Computed properties of Ge2As2S2Te3 (Cm)

This crystal was modelled from Ge2Sb2S2Te3 (Cm; itself made from Ge2Sb2Te5 by substitution) by replacing Sb by As.

Method
r2SCAN: meta-GGA DFT (VASP), gave the structure
GLLB-SC: DFT with a model potential (GPAW), at the r2SCAN geometry
PET-OMat-S: machine-learned potential, relaxed for itself

Computing times, on virtual CPUs of a shared server
Method | k-points | One run
r2SCAN (VASP) | 5×5×4 | not given
GLLB-SC (GPAW) | 5×5×4 | 2.7 min on 4 CPUs
PET-OMat-S | n/a | under 1 s on 1 CPU
One run is the wall time to compute the 9-atom cell from scratch, at fixed geometry with those k-points, plus any analysis of its bands, orbitals and charges, which differs between methods.

A machine-learned potential finds that this structure, once disturbed, distorts and gains at least 20 meV per atom. Spin-orbit coupling is left out of the properties listed below, though the crystal holds Te. The formation energy's elemental references include the S8 molecule.

Structure
Monoclinic, Cm (No. 8), with a = 13.266 Å, b = 5.645 Å, c = 9.267 Å, β = 134.2°
S 2a (0.0086, 0, 0.029), 2a (0.5693, 0, 0.369)
Ge 2a (0.4883, 0, 0.990), 2a (0.0770, 0, 0.327)
As 2a (0.6795, 0, 0.821), 2a (0.3474, 0, 0.217)
Te 2a (0.8061, 0, 0.207), 2a (0.4117, 0, 0.626), 2a (0.2121, 0, 0.815)

Stability
At 0 K, PET-OMat-S finds it unstable, with imaginary vibration at the zone centre (down to 147i cm⁻¹).

Properties
Method | Band gap (eV) | Formation energy (eV/atom) | Volume per atom (Å³)
r2SCAN | 0.22 | −0.009 | 27.62
GLLB-SC | 0.43 | n/a | n/a
PET-OMat-S | n/a | −0.038 | 27.63